Relaxed structures: BaCdAs2O7

In BaCdAs2O7, a fraction x of the Ba atoms was replaced by Sr. Every composition used one cell of 22 atoms with 2 of these sites, and the atoms and the lattice relaxed.

SrCdAs2O7 (P-1), relaxed in PBEsol (VASP):
{"group": "P-1", "cell": {"a": 5.818, "b": 7.167, "c": 7.451, "alpha": 100.82, "beta": 90.18, "gamma": 99.04}, "sites": [["As", "2i", 0.1809, 0.2185, 0.1748], ["As", "2i", 0.2054, 0.3308, 0.6156], ["Cd", "2i", 0.3157, 0.8322, 0.5993], ["O", "2i", 0.0697, 0.777, 0.3544], ["O", "2i", 0.0975, 0.8984, 0.8453], ["O", "2i", 0.2075, 0.3822, 0.39], ["O", "2i", 0.2399, 0.364, 0.0213], ["O", "2i", 0.2885, 0.557, 0.7317], ["O", "2i", 0.3948, 0.082, 0.1772], ["O", "2i", 0.4096, 0.1827, 0.6254], ["Sr", "2i", 0.3206, 0.7255, 0.064]]}
